Relaxed structures: Ge3Si3N8

In Ge3Si3N8, one Si atom in 6 was replaced by Sn or Bi. All runs used one cell of 28 atoms, in which the atoms and the lattice relaxed.

Sn substituting for Si in Ge3Si3N8 (P-6), 1 in 6, relaxed in r2SCAN (VASP):
28
Lattice="0 0 6.0773 7.9467 0.0057 0 -3.9684 6.8397 0" pbc="T T T"
N 2.554 4.722 0.817
Ge 4.254 4.094 0.948
Ge 5.451 1.21 0.963
Ge 2.272 1.582 0.984
N -1.018 2.325 0.96
N 3.974 2.288 0.973
N -1.425 6.566 0.995
N 5.521 0.298 2.509
N 1.349 2.121 2.509
Si -0.296 2.763 2.509
N -0.248 4.476 2.509
N 4.974 4.738 2.509
Sn 1.626 5.149 2.509
Si -1.501 5.641 2.509
Ge 2.272 1.582 4.033
N 3.974 2.288 4.045
N -1.425 6.566 4.022
Ge 5.451 1.21 4.055
N -1.018 2.325 4.057
Ge 4.254 4.094 4.07
N 2.554 4.722 4.201
N 5.455 0.134 5.547
N 1.334 2.035 5.547
Si -0.214 2.833 5.547
N 0.046 4.579 5.547
N 5.206 4.613 5.547
Si 1.668 5.238 5.547
Si -1.35 5.642 5.547

Sn substituting for Si in Ge3Si3N8 (P-6), 1 in 6, relaxed in PBEsol (VASP):
28
Lattice="0 0 6.0802 7.9534 0.0033 0 -3.9738 6.8487 0" pbc="T T T"
N 2.563 4.711 0.818
Ge 4.272 4.094 0.949
Ge 5.445 1.198 0.964
Ge 2.269 1.597 0.984
N -1.036 2.327 0.961
N 3.978 2.289 0.974
N -1.423 6.589 0.995
N 5.526 0.283 2.51
N 1.344 2.13 2.51
Si -0.308 2.766 2.51
N -0.246 4.485 2.51
N 4.983 4.748 2.51
Sn 1.634 5.139 2.51
Si -1.496 5.663 2.51
Ge 2.269 1.597 4.036
N 3.978 2.289 4.046
N -1.423 6.589 4.025
Ge 5.445 1.198 4.056
N -1.036 2.327 4.059
Ge 4.272 4.094 4.071
N 2.563 4.711 4.202
N 5.455 0.125 5.55
N 1.324 2.039 5.55
Si -0.23 2.84 5.55
N 0.045 4.585 5.55
N 5.218 4.619 5.55
Si 1.672 5.233 5.55
Si -1.345 5.663 5.55

Bi substituting for Si in Ge3Si3N8 (P-6), 1 in 6, spin-polarized, relaxed in r2SCAN (VASP):
28
Lattice="0 0 6.137 8.0491 -0.0285 0 -4.0488 6.8223 0" pbc="T T T"
N 2.725 4.884 0.718
Ge 4.331 4.089 0.934
Ge 5.452 1.193 0.974
Ge 2.29 1.553 0.992
N -1.028 2.226 0.957
N 3.984 2.295 0.986
N -1.464 6.524 1.003
N 5.456 0.291 2.533
N 1.338 2.08 2.533
Si -0.349 2.669 2.533
N -0.408 4.376 2.533
N 4.983 4.723 2.533
Bi 1.653 5.012 2.533
Si -1.569 5.611 2.533
Ge 5.452 1.193 4.093
Ge 2.29 1.553 4.075
N -1.028 2.226 4.11
N 3.984 2.295 4.08
Ge 4.331 4.089 4.133
N -1.464 6.524 4.064
N 2.725 4.884 4.349
N 5.367 0.144 5.602
N 1.358 2.02 5.602
Si -0.222 2.77 5.602
N -2.68 4.515 5.602
N 0.086 4.529 5.602
Si 1.686 5.27 5.602
Si -1.328 5.602 5.602

Bi substituting for Si in Ge3Si3N8 (P-6), 1 in 6, spin-polarized, relaxed in PBEsol (VASP):
28
Lattice="0 0 6.1396 8.0502 -0.0381 0 -4.0575 6.8279 0" pbc="T T T"
N 2.748 4.905 0.718
Ge 4.345 4.082 0.933
Ge 5.433 1.172 0.978
Ge 2.281 1.56 0.991
N -1.049 2.219 0.96
N 3.977 2.292 0.987
N -1.471 6.539 1.002
N 5.422 0.259 2.535
N 1.33 2.084 2.535
Si -0.364 2.668 2.535
N -0.4 4.382 2.535
N 4.994 4.714 2.535
Bi 1.668 4.985 2.535
Si -1.56 5.627 2.535
Ge 5.433 1.172 4.091
Ge 2.281 1.56 4.079
N -1.049 2.219 4.109
N 3.977 2.292 4.082
Ge 4.345 4.082 4.136
N -1.471 6.539 4.067
N 2.748 4.905 4.351
N 5.337 0.13 5.604
N 1.345 2.024 5.604
Si -0.247 2.77 5.604
N -2.66 4.504 5.604
N 0.085 4.526 5.604
Si 1.688 5.264 5.604
Si -1.317 5.618 5.604
